Cubic Fe2NiSn from first principles

This crystal was built from Fe2CoGe (F-43m) by replacing Ge by Sn, then replacing Co by Ni.

Structure relaxed by r2SCAN in our DFT code. Also run on that structure: PBEsol+SOC (VASP). Relaxed separately: the hybrid HSE06 (our DFT code) and PBEsol (our DFT code).

Computing times, on virtual CPUs of a shared AMD EPYC server
Method | k-points | One run
r2SCAN (our DFT code) | 12×12×12 | 63 s on 1 CPU
PBEsol (our DFT code) | 12×12×12 | 41 s on 1 CPU
PBEsol+SOC (VASP) | 12×12×12 | not given
LAK (VASP) | 12×12×12 | not given
TM (VASP) | 12×12×12 | not given
HSE06 (our DFT code) | 10×10×10 | 50 s on 12 CPUs
RPA@PBEsol (VASP) | n/a | not given
PBEsol+DMFT (w2dynamics) | 18×18×18 | not given
One run is the wall time to compute the 4-atom cell from scratch, at fixed geometry with those k-points, plus any analysis of its bands, orbitals and charges, which differs between methods. The RPA's time for a cell covers about twenty starts of its program, on the primitive cell and several k-meshes, which count as one run. DMFT's k-points and times are for primitive cells, which can have fewer atoms, and one run covers its bands and all the iterations of its loop.

r2SCAN tends to overstate a metal's moments. The Fermi velocity is from interpolated bands, which at times puts it 10 to 20% too low. HSE06 tends to make a metal's bands too wide and its moments too large, so a GGA is often nearer to measurement. The density of states is a broadened average over interpolated bands, and can be 20% or more from the value at the Fermi level itself. Bulk Fe2NiSn was computed with parallel spins. At its relaxed geometry under PBEsol, one antiparallel start ends about 50 meV per magnetic atom higher, and no other order was tried.

Property | r2SCAN | HSE06 | PBEsol | PBEsol+SOC
Formation energy (eV/atom) | −0.001 | −0.087 | −0.009 | n/a
Spin moment per atom (μB) | 1.40 | 1.50 | 1.26 | 1.28
Volume per atom (Å³) | 13.44 | 13.69 | 13.02 | n/a
Bulk modulus (GPa) | n/a | n/a | 171 | n/a
Density of states at E_F (states/eV per atom) | 0.41 | 0.21 | 0.82 | 0.77
Shear modulus (GPa) | n/a | n/a | 50 | n/a
Highest phonon at Γ (cm⁻¹) | 246 | 230 | 247 | n/a
Mean Fermi velocity (10⁵ m/s) | 5.4 | n/a | 3.2 | n/a

It has no band gap in r2SCAN, and the states at the Fermi level are mainly Fe d and Ni d. It has none in HSE06 either. The machine-learned potential SevenNet-l3i5 disagrees on the shear modulus, giving 18 GPa. Dynamical mean-field theory (PBEsol+DMFT in w2dynamics; U = 6.6 eV and J = 0.82 eV on Fe d; U = 8.5 eV and J = 0.93 eV on Ni d) describes the paramagnet at 600 K. Such results depend on U and J. The paramagnet is a bad metal, in which d electrons of Fe scatter too strongly to form quasiparticles, so it has no mass enhancement. It has unscreened d moments of up to 2.5 μB.

At 0 K, r2SCAN finds no imaginary vibration at the zone centre. The RPA's numerical error is about 5 meV per atom in a crystal with a clear gap and 15 in one without (40 in a magnetic metal), or at times three times that, so it doesn't resolve smaller differences. Its formation energies count from magnetic elements whose own energies can be 0.1 to 0.2 eV per atom off. In RPA@PBEsol (VASP), at the r2SCAN geometry and so with some strain energy, this crystal's formation energy from the elements is −0.076 eV/atom.

The crystal is cubic (F-43m). Its primitive cell in POSCAR format:
Fe2NiSn
1.0
0 2.9958 2.9958
2.9958 0 2.9958
2.9958 2.9958 0
Fe Ni Sn
2 1 1
Direct
0 0 0
0.75 0.75 0.75
0.5 0.5 0.5
0.25 0.25 0.25